Relaxed structures: Ba3ZnN2O

In Ba3ZnN2O, one N atom in 8 was replaced by P or As. All runs used one cell of 28 atoms, in which the atoms and the lattice relaxed.

P substituting for N in Ba3ZnN2O (P4/mmm), 1 in 8, relaxed in HSE06:
{"group": "I4mm", "cell": {"a": 8.264, "c": 18.86}, "sites": [["Ba", "2a", 0, 0, 0.4992], ["Ba", "2a", 0, 0, 0.9933], ["Ba", "4b", 0, 0.5, 0.0004], ["Ba", "8c", 0.2367, 0.2367, 0.636], ["Ba", "8c", 0.2495, 0.2495, 0.8605], ["N", "2a", 0, 0, 0.3705], ["N", "2a", 0, 0, 0.6635], ["N", "2a", 0, 0, 0.8575], ["N", "4b", 0, 0.5, 0.1416], ["N", "4b", 0, 0.5, 0.338], ["O", "8c", 0.249, 0.249, 0.498], ["P", "2a", 0, 0, 0.1621], ["Zn", "2a", 0, 0, 0.2748], ["Zn", "2a", 0, 0, 0.7598], ["Zn", "4b", 0, 0.5, 0.2406]]}

P substituting for N in Ba3ZnN2O (P4/mmm), 1 in 8, relaxed in PBEsol:
{"group": "I4mm", "cell": {"a": 8.171, "c": 18.644}, "sites": [["Ba", "2a", 0, 0, 0.5015], ["Ba", "2a", 0, 0, 0.9945], ["Ba", "4b", 0, 0.5, 0.4989], ["Ba", "8c", 0.2368, 0.2368, 0.6368], ["Ba", "8c", 0.2497, 0.2497, 0.8593], ["N", "2a", 0, 0, 0.3725], ["N", "2a", 0, 0, 0.6644], ["N", "2a", 0, 0, 0.8591], ["N", "4b", 0, 0.5, 0.1399], ["N", "4b", 0, 0.5, 0.3373], ["O", "8c", 0.2491, 0.2491, 0.498], ["P", "2a", 0, 0, 0.1631], ["Zn", "2a", 0, 0, 0.2761], ["Zn", "2a", 0, 0, 0.761], ["Zn", "4b", 0, 0.5, 0.2395]]}

P substituting for N in Ba3ZnN2O (P4/mmm), 1 in 8, relaxed in r2SCAN:
{"group": "I4mm", "cell": {"a": 8.282, "c": 18.789}, "sites": [["Ba", "2a", 0, 0, 0.5004], ["Ba", "2a", 0, 0, 0.9936], ["Ba", "4b", 0, 0.5, 0.4992], ["Ba", "8c", 0.2369, 0.2369, 0.637], ["Ba", "8c", 0.2496, 0.2496, 0.8592], ["N", "2a", 0, 0, 0.3709], ["N", "2a", 0, 0, 0.6636], ["N", "2a", 0, 0, 0.8571], ["N", "4b", 0, 0.5, 0.142], ["N", "4b", 0, 0.5, 0.3381], ["O", "8c", 0.2492, 0.2492, 0.4979], ["P", "2a", 0, 0, 0.1629], ["Zn", "2a", 0, 0, 0.2752], ["Zn", "2a", 0, 0, 0.7597], ["Zn", "4b", 0, 0.5, 0.2408]]}

As substituting for N in Ba3ZnN2O (P4/mmm), 1 in 8, relaxed in HSE06:
{"group": "I4mm", "cell": {"a": 8.276, "c": 18.959}, "sites": [["As", "2a", 0, 0, 0.1622], ["Ba", "2a", 0, 0, 0.4993], ["Ba", "2a", 0, 0, 0.9923], ["Ba", "4b", 0, 0.5, 0.0009], ["Ba", "8c", 0.2343, 0.2343, 0.6354], ["Ba", "8c", 0.2493, 0.2493, 0.8607], ["N", "2a", 0, 0, 0.3728], ["N", "2a", 0, 0, 0.6648], ["N", "2a", 0, 0, 0.8577], ["N", "4b", 0, 0.5, 0.1409], ["N", "4b", 0, 0.5, 0.3367], ["O", "8c", 0.2488, 0.2488, 0.4979], ["Zn", "2a", 0, 0, 0.278], ["Zn", "2a", 0, 0, 0.7605], ["Zn", "4b", 0, 0.5, 0.2397]]}

As substituting for N in Ba3ZnN2O (P4/mmm), 1 in 8, relaxed in PBEsol:
{"group": "I4mm", "cell": {"a": 8.183, "c": 18.737}, "sites": [["As", "2a", 0, 0, 0.163], ["Ba", "2a", 0, 0, 0.5017], ["Ba", "2a", 0, 0, 0.9935], ["Ba", "4b", 0, 0.5, 0.4992], ["Ba", "8c", 0.2344, 0.2344, 0.6361], ["Ba", "8c", 0.2495, 0.2495, 0.8595], ["N", "2a", 0, 0, 0.3748], ["N", "2a", 0, 0, 0.6655], ["N", "2a", 0, 0, 0.8592], ["N", "4b", 0, 0.5, 0.1395], ["N", "4b", 0, 0.5, 0.3364], ["O", "8c", 0.2491, 0.2491, 0.4978], ["Zn", "2a", 0, 0, 0.2792], ["Zn", "2a", 0, 0, 0.7616], ["Zn", "4b", 0, 0.5, 0.2389]]}

As substituting for N in Ba3ZnN2O (P4/mmm), 1 in 8, relaxed in r2SCAN:
{"group": "I4mm", "cell": {"a": 8.292, "c": 18.885}, "sites": [["As", "2a", 0, 0, 0.1631], ["Ba", "2a", 0, 0, 0.5007], ["Ba", "2a", 0, 0, 0.9928], ["Ba", "4b", 0, 0.5, 0.4996], ["Ba", "8c", 0.2346, 0.2346, 0.6363], ["Ba", "8c", 0.2494, 0.2494, 0.8593], ["N", "2a", 0, 0, 0.3734], ["N", "2a", 0, 0, 0.665], ["N", "2a", 0, 0, 0.8575], ["N", "4b", 0, 0.5, 0.1412], ["N", "4b", 0, 0.5, 0.3367], ["O", "8c", 0.2491, 0.2491, 0.4978], ["Zn", "2a", 0, 0, 0.2786], ["Zn", "2a", 0, 0, 0.7606], ["Zn", "4b", 0, 0.5, 0.2398]]}
